Crystal record: Hf2PtNi (P21/m)

The starting structure is a calculated one from the Alexandria database (agm005627824).

Structure relaxed by r2SCAN in the program VASP. Relaxed separately: the machine-learned potential PET-OMat-S.

Computing times, on virtual CPUs of a shared AMD EPYC server
Method | k-points | One run
r2SCAN (VASP) | 7×8×6 | not given
r2SCAN (GPAW) | 7×8×6 | 11 min on 8 CPUs
mBEEF (VASP) | 7×8×6 | not given
PET-OMat-S | n/a | under 1 s on 1 CPU
One run is the wall time to compute the 8-atom cell from scratch, at fixed geometry with those k-points, plus any analysis of its bands, orbitals and charges, which differs between methods.

The properties listed below are for a state with no moment on Ni. The density of states is a broadened average over interpolated bands, and can be 20% or more from the value at the Fermi level itself.

The crystal is monoclinic (P21/m). Its primitive cell in JSON:
{"lattice_angstrom": [[5.3052, 0.0, 0.0268], [0.0, 4.1572, 0.0], [-2.0737, 0.0, 6.2595]], "species": ["Ni", "Ni", "Hf", "Hf", "Hf", "Hf", "Pt", "Pt"], "fractional": [[0.6803, 0.75, 0.2986], [0.3197, 0.25, 0.7014], [0.21, 0.75, 0.4332], [0.79, 0.25, 0.5668], [0.223, 0.75, 0.927], [0.777, 0.25, 0.073], [0.6733, 0.75, 0.7899], [0.3267, 0.25, 0.2101]]}

Property | r2SCAN | PET-OMat-S
Formation energy (eV/atom) | −0.883 | −0.834
Volume per atom (Å³) | 17.29 | 17.64
Bulk modulus (GPa) | n/a | 165
Density of states at E_F (states/eV per atom) | 0.53 | n/a

It has no band gap in r2SCAN.

At 0 K, PET-OMat-S finds no imaginary vibration in a supercell of 64 atoms.